Relaxed structures: RbLi2H3

Films of RbLi2H3 with (11-20) faces were cut to different thicknesses. Each has the bulk's composition, and bare surfaces. Indices refer to the conventional cell of the ordered crystal (P-3m1). The in-plane lattice was held at the bulk's, and all atoms relaxed.

The (11-20) surface of RbLi2H3 (P-3m1), 5.0 Å film, relaxed in PBE (GPAW) (doubtful: the cells may differ in a second way, such as a distortion that only some of them made, so their differences needn't come from the stated change):
18
Lattice="8.4121 0 0 0 5.7731 0 0 0 16.3388" pbc="T T F"
Rb 0 2.887 5.404
H 6.746 0.562 5.87
H 1.666 5.211 5.87
Li 5.479 1.424 6.764
H 4.206 2.887 6.821
Li 2.933 4.349 6.764
Rb 0 0 8.169
H 4.206 0 8.169
Li 3.209 1.997 8.169
H 6.55 2.507 8.169
H 1.862 3.266 8.169
Li 5.204 3.776 8.169
H 4.206 2.887 9.518
Li 5.479 1.424 9.575
Li 2.933 4.349 9.575
H 6.746 0.562 10.469
H 1.666 5.211 10.469
Rb 0 2.887 10.934

The (11-20) surface of RbLi2H3 (P-3m1), 6.7 Å film, relaxed in PBE (GPAW) (doubtful: the cells may differ in a second way, such as a distortion that only some of them made, so their differences needn't come from the stated change):
24
Lattice="8.4121 0 0 0 5.7731 0 0 0 18.0082" pbc="T T F"
Rb 0 2.887 5.146
H 1.812 0.113 5.904
H 6.601 5.66 5.904
H 4.206 2.887 6.097
Li 5.51 1.348 6.642
Li 2.902 4.426 6.642
Li 2.904 1.516 6.705
Li 5.508 4.257 6.705
H 4.206 0 7.235
H 6.709 2.777 7.357
H 1.703 2.996 7.357
Rb 0 0 7.991
Rb 0 2.887 10.017
H 1.703 0.11 10.651
H 6.709 5.664 10.651
H 4.206 2.887 10.773
Li 5.508 1.37 11.303
Li 2.904 4.403 11.303
Li 2.902 1.539 11.366
Li 5.51 4.234 11.366
H 4.206 0 11.911
H 6.601 2.773 12.104
H 1.812 3 12.104
Rb 0 0 12.862

The (11-20) surface of RbLi2H3 (P-3m1), 8.3 Å film, relaxed in PBE (GPAW) (doubtful: the cells may differ in a second way, such as a distortion that only some of them made, so their differences needn't come from the stated change):
30
Lattice="8.4121 0 0 0 5.7731 0 0 0 19.6775" pbc="T T F"
Rb 0 2.887 4.605
H 6.69 0.994 5.584
H 1.722 4.779 5.584
Li 5.354 1.381 6.89
Li 3.058 4.392 6.89
H 4.206 2.887 7.058
Rb 0 0 7.54
H 4.206 0 8.074
H 6.376 1.963 8.355
H 2.036 3.81 8.355
Li 3.126 2.132 8.497
Li 5.286 3.641 8.497
Li 5.516 0.841 9.839
H 2.011 0.989 9.839
Rb 0 2.887 9.839
H 4.206 2.887 9.839
H 6.402 4.784 9.839
Li 2.896 4.932 9.839
Li 3.126 2.132 11.18
Li 5.286 3.641 11.18
H 6.376 1.963 11.323
H 2.036 3.81 11.323
H 4.206 0 11.604
Rb 0 0 12.138
H 4.206 2.887 12.62
Li 5.354 1.381 12.787
Li 3.058 4.392 12.787
H 6.69 0.994 14.093
H 1.722 4.779 14.093
Rb 0 2.887 15.073

The (11-20) surface of RbLi2H3 (P-3m1), 10.0 Å film, relaxed in PBE (GPAW) (doubtful: the cells may differ in a second way, such as a distortion that only some of them made, so their differences needn't come from the stated change):
36
Lattice="8.4121 0 0 0 5.7731 0 0 0 21.3469" pbc="T T F"
Rb 0 2.887 4.105
H 6.625 1.296 5.159
H 1.787 4.477 5.159
Li 5.744 2.373 6.334
Li 2.668 3.4 6.334
Rb 0 0 6.915
H 4.206 2.887 7.033
H 1.656 2.237 7.29
H 6.756 3.536 7.29
Li 3.299 1.712 8.388
Li 5.114 4.062 8.388
H 4.206 0 8.758
Rb 0 2.887 9.404
H 4.206 2.887 9.72
H 1.979 1.071 10.115
H 6.433 4.702 10.115
Li 5.401 0.497 10.255
Li 3.011 5.276 10.255
Li 3.011 2.389 11.092
Li 5.401 3.384 11.092
H 6.433 1.815 11.232
H 1.979 3.958 11.232
H 4.206 0 11.627
Rb 0 0 11.943
H 4.206 2.887 12.589
Li 5.114 1.175 12.959
Li 3.299 4.598 12.959
H 6.756 0.649 14.057
H 1.656 5.124 14.057
H 4.206 0 14.314
Rb 0 2.887 14.432
Li 2.668 0.514 15.013
Li 5.744 5.259 15.013
H 1.787 1.59 16.188
H 6.625 4.183 16.188
Rb 0 0 17.242
